Relaxed structures: Ge3Si2C

Biaxial strain was applied to Ge3Si2C in the (001) plane. Positive strain is tensile. The atoms and the rest of the lattice relaxed, so that the only stress is the imposed one.

Ge3Si2C (I-4m2), -1% biaxial strain in the (001) plane, relaxed in r2SCAN (VASP):
{"group": "I-4m2", "cell": {"a": 3.66, "c": 15.923}, "sites": [["C", "2a", 0, 0, 0], ["Ge", "2d", 0, 0.5, 0.75], ["Ge", "4f", 0, 0.5, 0.0678], ["Si", "4e", 0, 0, 0.3407]]}

Ge3Si2C (I-4m2), -1% biaxial strain in the (001) plane, relaxed in PBEsol (Quantum ESPRESSO):
{"group": "I-4m2", "cell": {"a": 3.65, "c": 15.919}, "sites": [["C", "2a", 0, 0, 0], ["Ge", "2d", 0, 0.5, 0.75], ["Ge", "4f", 0, 0.5, 0.0669], ["Si", "4e", 0, 0, 0.341]]}

Ge3Si2C (I-4m2), -0.5% biaxial strain in the (001) plane, relaxed in r2SCAN (VASP):
{"group": "I-4m2", "cell": {"a": 3.678, "c": 15.869}, "sites": [["C", "2a", 0, 0, 0], ["Ge", "2d", 0, 0.5, 0.75], ["Ge", "4f", 0, 0.5, 0.0678], ["Si", "4e", 0, 0, 0.3407]]}

Ge3Si2C (I-4m2), -0.5% biaxial strain in the (001) plane, relaxed in PBEsol (Quantum ESPRESSO):
{"group": "I-4m2", "cell": {"a": 3.668, "c": 15.86}, "sites": [["C", "2a", 0, 0, 0], ["Ge", "2d", 0, 0.5, 0.75], ["Ge", "4f", 0, 0.5, 0.067], ["Si", "4e", 0, 0, 0.341]]}

Ge3Si2C (I-4m2), +0.5% biaxial strain in the (001) plane, relaxed in r2SCAN (VASP):
{"group": "I-4m2", "cell": {"a": 3.715, "c": 15.763}, "sites": [["C", "2a", 0, 0, 0], ["Ge", "2d", 0, 0.5, 0.75], ["Ge", "4f", 0, 0.5, 0.068], ["Si", "4e", 0, 0, 0.3407]]}

Ge3Si2C (I-4m2), +0.5% biaxial strain in the (001) plane, relaxed in PBEsol (Quantum ESPRESSO):
{"group": "I-4m2", "cell": {"a": 3.705, "c": 15.742}, "sites": [["C", "2a", 0, 0, 0], ["Ge", "2d", 0, 0.5, 0.75], ["Ge", "4f", 0, 0.5, 0.067], ["Si", "4e", 0, 0, 0.341]]}

Ge3Si2C (I-4m2), +1% biaxial strain in the (001) plane, relaxed in r2SCAN (VASP):
{"group": "I-4m2", "cell": {"a": 3.734, "c": 15.709}, "sites": [["C", "2a", 0, 0, 0], ["Ge", "2d", 0, 0.5, 0.75], ["Ge", "4f", 0, 0.5, 0.068], ["Si", "4e", 0, 0, 0.3407]]}

Ge3Si2C (I-4m2), +1% biaxial strain in the (001) plane, relaxed in PBEsol (Quantum ESPRESSO):
{"group": "I-4m2", "cell": {"a": 3.723, "c": 15.683}, "sites": [["C", "2a", 0, 0, 0], ["Ge", "2d", 0, 0.5, 0.75], ["Ge", "4f", 0, 0.5, 0.0671], ["Si", "4e", 0, 0, 0.3411]]}

Ge3Si2C (I-4m2), +1% biaxial strain in the (001) plane, other dimensions held, relaxed in r2SCAN (VASP):
{"group": "I-4m2", "cell": {"a": 3.734, "c": 15.816}, "sites": [["C", "2a", 0, 0, 0], ["Ge", "2d", 0, 0.5, 0.75], ["Ge", "4f", 0, 0.5, 0.0681], ["Si", "4e", 0, 0, 0.3407]]}

Ge3Si2C (I-4m2), +1% biaxial strain in the (001) plane, other dimensions held, relaxed in PBEsol (Quantum ESPRESSO):
{"group": "I-4m2", "cell": {"a": 3.723, "c": 15.801}, "sites": [["C", "2a", 0, 0, 0], ["Ge", "2d", 0, 0.5, 0.75], ["Ge", "4f", 0, 0.5, 0.0672], ["Si", "4e", 0, 0, 0.341]]}
